Relaxed structures: GaAl7N8

One point defect at a time was put into GaAl7N8: N vacancy (site 1 of 8); N vacancy (site 3 of 8). The perfect cell has 32 atoms. Its lattice was held, and the atoms relaxed.

GaAl7N8 (Pm), relaxed in PBEsol (VASP):
{"group": "Pm", "cell": {"a": 7.371, "b": 3.122, "c": 7.373, "beta": 94.3}, "sites": [["Al", "1a", 0.0846, 0, 0.9168], ["Al", "1a", 0.1664, 0, 0.3327], ["Al", "1a", 0.5822, 0, 0.4149], ["Al", "1b", 0.3307, 0.5, 0.6642], ["Al", "1b", 0.4155, 0.5, 0.0842], ["Al", "1b", 0.8345, 0.5, 0.1691], ["Al", "1b", 0.9172, 0.5, 0.5825], ["Ga", "1a", 0.6672, 0, 0.8338], ["N", "1a", 0.2739, 0, 0.1076], ["N", "1a", 0.3565, 0, 0.5225], ["N", "1a", 0.7754, 0, 0.6014], ["N", "1a", 0.8622, 0, 0.0291], ["N", "1b", 0.0251, 0.5, 0.3579], ["N", "1b", 0.1057, 0.5, 0.7738], ["N", "1b", 0.5163, 0.5, 0.8569], ["N", "1b", 0.6069, 0.5, 0.2726]]}

A neutral N vacancy (site 1 of 8) in GaAl7N8 (Pm), 32-atom cell, relaxed in PBEsol (VASP):
31
Lattice="0 -6.2436 0 7.3727 0 0.0071 -0.56 3.1218 7.3502" pbc="T T T"
Al 3.031 -4.683 0.622
Al 3.031 -1.56 0.622
N 7.087 -3.122 1.004
N 7.079 0 1.021
Al 6.036 -4.679 1.215
Al 6.036 -1.565 1.215
N 2.811 -3.122 1.655
N 2.817 0 1.682
Ga 1.036 -3.122 2.443
Ga 1.035 0 2.454
N 5.149 -4.676 2.891
N 5.149 -1.567 2.891
Al 4.073 -3.122 3.076
Al 4.084 0 3.113
N 0.786 -4.681 3.561
N 0.786 -1.562 3.561
Al 6.421 -1.568 4.301
Al 6.421 1.568 4.301
N 3.168 -3.122 4.73
Al 2.111 -1.549 4.925
Al 2.111 1.549 4.925
N 6.175 -3.122 5.348
N 6.162 0 5.33
Al 4.451 -3.122 6.123
Al 4.43 0 6.104
N 1.171 -1.568 6.583
N 1.171 1.568 6.583
Al 0.099 -3.122 6.731
Al 0.11 0 6.714
N 4.179 -1.559 7.163
N 4.179 1.559 7.163

A neutral N vacancy (site 3 of 8) in GaAl7N8 (Pm), 32-atom cell, spin-polarized, relaxed in PBEsol (VASP):
31
Lattice="0 -6.2436 0 7.3727 0 0.0071 -0.56 3.1218 7.3502" pbc="T T T"
Al 3.024 -4.683 0.6
Al 3.049 -1.561 0.588
N 7.101 -3.127 1.025
N 7.101 0.005 1.025
Al 6.04 -4.683 1.223
Al 6.058 -1.561 1.21
N 2.807 -3.118 1.647
N 2.807 -0.004 1.647
Ga 1.045 -3.129 2.466
Ga 1.045 0.007 2.466
N 5.147 -4.683 2.895
N 5.143 -1.561 2.871
Al 4.082 -3.122 3.071
Al 4.082 0 3.071
N 0.788 -4.683 3.604
N 0.778 -1.561 3.555
Al 6.414 -1.561 4.287
Al 6.419 1.561 4.321
N 3.156 -3.12 4.732
N 3.156 -0.002 4.732
Al 2.09 -1.561 4.92
Al 2.092 1.561 4.999
N 6.155 -3.109 5.334
N 6.155 -0.013 5.334
Al 4.443 -3.112 6.129
Al 4.443 -0.01 6.129
N 1.168 -1.561 6.566
Al 0.097 -3.132 6.711
Al 0.097 0.01 6.711
N 4.189 -1.561 7.18
N 4.209 1.561 7.158
